Relaxed structures: BaSrGe2O6

In BaSrGe2O6, every Sr atom was replaced by Ca or Pb. Each began in the structure of BaSrGe2O6, and the atoms and the lattice relaxed within its symmetry.

BaSrGe2O6 (Fm-3m), relaxed in r2SCAN (our DFT code):
{"group": "Fm-3m", "cell": {"a": 7.724}, "sites": [["Ba", "4a", 0, 0, 0], ["Ge", "8c", 0.25, 0.25, 0.25], ["O", "24d", 0, 0.25, 0.25], ["Sr", "4b", 0, 0, 0.5]]}

BaSrGe2O6 (Fm-3m), relaxed in PBEsol (our DFT code):
{"group": "Fm-3m", "cell": {"a": 7.717}, "sites": [["Ba", "4a", 0, 0, 0], ["Ge", "8c", 0.25, 0.25, 0.25], ["O", "24d", 0, 0.25, 0.25], ["Sr", "4b", 0, 0, 0.5]]}

BaSrGe2O6 (Fm-3m), relaxed in LDA (GPAW):
{"group": "Fm-3m", "cell": {"a": 7.664}, "sites": [["Ba", "4a", 0, 0, 0], ["Ge", "8c", 0.25, 0.25, 0.25], ["O", "24d", 0, 0.25, 0.25], ["Sr", "4b", 0, 0, 0.5]]}

BaSrGe2O6 (Fm-3m), relaxed in SCAN (VASP):
{"group": "Fm-3m", "cell": {"a": 7.739}, "sites": [["Ba", "4a", 0, 0, 0], ["Ge", "8c", 0.25, 0.25, 0.25], ["O", "24d", 0, 0.25, 0.25], ["Sr", "4b", 0, 0, 0.5]]}

BaSrGe2O6 (Fm-3m), relaxed in HSE06 (our DFT code):
{"group": "Fm-3m", "cell": {"a": 7.704}, "sites": [["Ba", "4a", 0, 0, 0], ["Ge", "8c", 0.25, 0.25, 0.25], ["O", "24d", 0, 0.25, 0.25], ["Sr", "4b", 0, 0, 0.5]]}

BaSrGe2O6 (Fm-3m), relaxed in HSE12 (VASP):
{"group": "Fm-3m", "cell": {"a": 7.682}, "sites": [["Ba", "4a", 0, 0, 0], ["Ge", "8c", 0.25, 0.25, 0.25], ["O", "24d", 0, 0.25, 0.25], ["Sr", "4b", 0, 0, 0.5]]}

BaCaGe2O6 (Fm-3m), unstable to distortion according to a learned potential, relaxed in PBEsol (our DFT code):
{"group": "Fm-3m", "cell": {"a": 7.658}, "sites": [["Ba", "4a", 0, 0, 0], ["Ca", "4b", 0, 0, 0.5], ["Ge", "8c", 0.25, 0.25, 0.25], ["O", "24d", 0, 0.25, 0.25]]}

BaCaGe2O6 (Fm-3m), unstable to distortion according to a learned potential, relaxed in SCAN (VASP):
{"group": "Fm-3m", "cell": {"a": 7.677}, "sites": [["Ba", "4a", 0, 0, 0], ["Ca", "4b", 0, 0, 0.5], ["Ge", "8c", 0.25, 0.25, 0.25], ["O", "24d", 0, 0.25, 0.25]]}

BaCaGe2O6 (Fm-3m), unstable to distortion according to a learned potential, relaxed in HSE06 (our DFT code):
{"group": "Fm-3m", "cell": {"a": 7.645}, "sites": [["Ba", "4a", 0, 0, 0], ["Ca", "4b", 0, 0, 0.5], ["Ge", "8c", 0.25, 0.25, 0.25], ["O", "24d", 0, 0.25, 0.25]]}

BaCaGe2O6 (Fm-3m), unstable to distortion according to a learned potential, relaxed in HSE12 (VASP):
{"group": "Fm-3m", "cell": {"a": 7.623}, "sites": [["Ba", "4a", 0, 0, 0], ["Ca", "4b", 0, 0, 0.5], ["Ge", "8c", 0.25, 0.25, 0.25], ["O", "24d", 0, 0.25, 0.25]]}

BaPbGe2O6 (Fm-3m), relaxed in LDA (GPAW):
{"group": "Fm-3m", "cell": {"a": 7.692}, "sites": [["Ba", "4a", 0, 0, 0], ["Ge", "8c", 0.25, 0.25, 0.25], ["O", "24d", 0, 0.25, 0.25], ["Pb", "4b", 0, 0, 0.5]]}

BaPbGe2O6 (Fm-3m), relaxed in SCAN (VASP):
{"group": "Fm-3m", "cell": {"a": 7.755}, "sites": [["Ba", "4a", 0, 0, 0], ["Ge", "8c", 0.25, 0.25, 0.25], ["O", "24d", 0, 0.25, 0.25], ["Pb", "4b", 0, 0, 0.5]]}

BaPbGe2O6 (Fm-3m), relaxed in HSE12 (VASP):
{"group": "Fm-3m", "cell": {"a": 7.71}, "sites": [["Ba", "4a", 0, 0, 0], ["Ge", "8c", 0.25, 0.25, 0.25], ["O", "24d", 0, 0.25, 0.25], ["Pb", "4b", 0, 0, 0.5]]}

BaCaGe2O6 (Fm-3m), held on the lattice of BaSrGe2O6, relaxed in r2SCAN (our DFT code):
{"group": "Fm-3m", "cell": {"a": 7.724}, "sites": [["Ba", "4a", 0, 0, 0], ["Ca", "4b", 0, 0, 0.5], ["Ge", "8c", 0.25, 0.25, 0.25], ["O", "24d", 0, 0.25, 0.25]]}

BaCaGe2O6 (Fm-3m), held on the lattice of BaSrGe2O6, relaxed in PBEsol (our DFT code):
{"group": "Fm-3m", "cell": {"a": 7.717}, "sites": [["Ba", "4a", 0, 0, 0], ["Ca", "4b", 0, 0, 0.5], ["Ge", "8c", 0.25, 0.25, 0.25], ["O", "24d", 0, 0.25, 0.25]]}

BaCaGe2O6 (Fm-3m), held on the lattice of BaSrGe2O6, relaxed in SCAN (VASP):
{"group": "Fm-3m", "cell": {"a": 7.738}, "sites": [["Ba", "4a", 0, 0, 0], ["Ca", "4b", 0, 0, 0.5], ["Ge", "8c", 0.25, 0.25, 0.25], ["O", "24d", 0, 0.25, 0.25]]}

BaCaGe2O6 (Fm-3m), held on the lattice of BaSrGe2O6, relaxed in HSE06 (our DFT code):
{"group": "Fm-3m", "cell": {"a": 7.704}, "sites": [["Ba", "4a", 0, 0, 0], ["Ca", "4b", 0, 0, 0.5], ["Ge", "8c", 0.25, 0.25, 0.25], ["O", "24d", 0, 0.25, 0.25]]}

BaCaGe2O6 (Fm-3m), held on the lattice of BaSrGe2O6, relaxed in HSE12 (VASP):
{"group": "Fm-3m", "cell": {"a": 7.682}, "sites": [["Ba", "4a", 0, 0, 0], ["Ca", "4b", 0, 0, 0.5], ["Ge", "8c", 0.25, 0.25, 0.25], ["O", "24d", 0, 0.25, 0.25]]}
